Relaxed structures: NbPd2

Superlattices of NbPd2 and NbNi2 were built with (100) interfaces. Each has n planes of Pd and then n of Ni, and n was varied. Each stands free: its atoms and lattice relaxed, so the two kinds of layer share one in-plane lattice. The two pure crystals are given unstrained, in the same structure.

NbPd2 (Immm), relaxed in WC (GPAW):
{"group": "Immm", "cell": {"a": 2.81, "b": 3.917, "c": 8.367}, "sites": [["Nb", "2a", 0, 0, 0], ["Pd", "4i", 0, 0, 0.3338]]}

NbPd2 (Immm), relaxed in TPSS (VASP):
{"group": "Immm", "cell": {"a": 2.823, "b": 3.936, "c": 8.404}, "sites": [["Nb", "2a", 0, 0, 0], ["Pd", "4i", 0, 0, 0.3336]]}

NbNiPd (Pmmm), 1 + 1 superlattice, relaxed in PBEsol (VASP):
{"group": "Pmmm", "cell": {"a": 2.781, "b": 3.697, "c": 8.171}, "sites": [["Nb", "1a", 0, 0, 0], ["Nb", "1h", 0.5, 0.5, 0.5], ["Ni", "2q", 0, 0, 0.3406], ["Pd", "2t", 0.5, 0.5, 0.1758]]}

NbNiPd (Pmmm), 1 + 1 superlattice, relaxed in WC (GPAW):
{"group": "Pmmm", "cell": {"a": 2.792, "b": 3.699, "c": 8.193}, "sites": [["Nb", "1a", 0, 0, 0], ["Nb", "1h", 0.5, 0.5, 0.5], ["Ni", "2q", 0, 0, 0.341], ["Pd", "2t", 0.5, 0.5, 0.1757]]}

NbNiPd (Pmmm), 1 + 1 superlattice, relaxed in TPSS (VASP):
{"group": "Pmmm", "cell": {"a": 2.812, "b": 3.699, "c": 8.235}, "sites": [["Nb", "1a", 0, 0, 0], ["Nb", "1h", 0.5, 0.5, 0.5], ["Ni", "2q", 0, 0, 0.3408], ["Pd", "2t", 0.5, 0.5, 0.1761]]}

NbNiPd (Pmmm), 1 + 1 superlattice, relaxed in LDA (SIESTA):
{"group": "Pmmm", "cell": {"a": 2.755, "b": 3.672, "c": 8.108}, "sites": [["Nb", "1a", 0, 0, 0], ["Nb", "1h", 0.5, 0.5, 0.5], ["Ni", "2q", 0, 0, 0.3408], ["Pd", "2t", 0.5, 0.5, 0.1764]]}

NbNiPd (Pmmn), 2 + 2 superlattice, relaxed in PBEsol (VASP):
{"group": "Pmmn", "origin": 2, "cell": {"a": 3.72, "b": 8.14, "c": 5.549}, "sites": [["Nb", "2a", 0.25, 0.25, 0.3906], ["Nb", "2a", 0.25, 0.25, 0.8725], ["Ni", "4e", 0.25, 0.5865, 0.3814], ["Pd", "4e", 0.25, 0.5774, 0.8598]]}

NbNi2 (Immm), relaxed in WC (GPAW):
{"group": "Immm", "cell": {"a": 2.743, "b": 3.534, "c": 7.853}, "sites": [["Nb", "2a", 0, 0, 0], ["Ni", "4i", 0, 0, 0.3286]]}

NbNi2 (Immm), relaxed in TPSS (VASP):
{"group": "Immm", "cell": {"a": 2.768, "b": 3.52, "c": 7.893}, "sites": [["Nb", "2a", 0, 0, 0], ["Ni", "4i", 0, 0, 0.3283]]}
